Computed properties of Zr4TaWAu2 (P4/mmm)

Zr4TaWAu2 was built from Zr2MoAu (P4/mmm) by replacing Mo by W, then making a 1 + 1 superlattice of W and Ta (110) planes.

Structure relaxed by r2SCAN in the program VASP. Also run on that structure: the hybrid HSE06 (VASP). Relaxed separately: PBEsol (GPAW) and the machine-learned potential SevenNet-l3i5.

Computing times, on virtual CPUs of a shared Intel Xeon server
Method | k-points | One run
r2SCAN (VASP) | 7×7×5 | not given
r2SCAN (GPAW) | 7×7×5 | 3.2 min on 6 CPUs
PBEsol (GPAW) | 7×7×5 | 2.9 min on 2 CPUs
TPSS (Quantum ESPRESSO) | 7×7×5 | not given
HSE06 (VASP) | 8×8×6 | not given
SevenNet-l3i5 | n/a | under 1 s on 1 CPU
One run is the wall time to compute the 8-atom cell from scratch, at fixed geometry with those k-points, plus any analysis of its bands, orbitals and charges, which differs between methods. HSE06 (VASP) takes its exact exchange from every second k-point along each axis.

HSE06 tends to make a metal's bands too wide and its moments too large, so a GGA is often nearer to measurement. The density of states is a broadened average over interpolated bands, and can be 20% or more from the value at the Fermi level itself.

Property | r2SCAN | HSE06 | PBEsol | SevenNet-l3i5
Formation energy (eV/atom) | −0.261 | n/a | −0.273 | −0.227
Volume per atom (Å³) | 19.63 | n/a | 19.05 | 20.33
Bulk modulus (GPa) | n/a | n/a | n/a | 135
Density of states within 0.4 eV of E_F (states/eV per atom) | 0.87 | 0.72 | 0.90 | n/a

It has no band gap in r2SCAN. It has none in HSE06 either. The force field EAM has no result, as it relaxes the crystal to another structure.

At 0 K, SevenNet-l3i5 finds a vibration that is very soft or unstable.

Tetragonal, P4/mmm (No. 123), with a = 4.831 Å, c = 6.728 Å
Zr 4i (0, 1/2, 0.240)
Ta 1c (1/2, 1/2, 0)
W 1a (0, 0, 0)
Au 1d (1/2, 1/2, 1/2), 1b (0, 0, 1/2)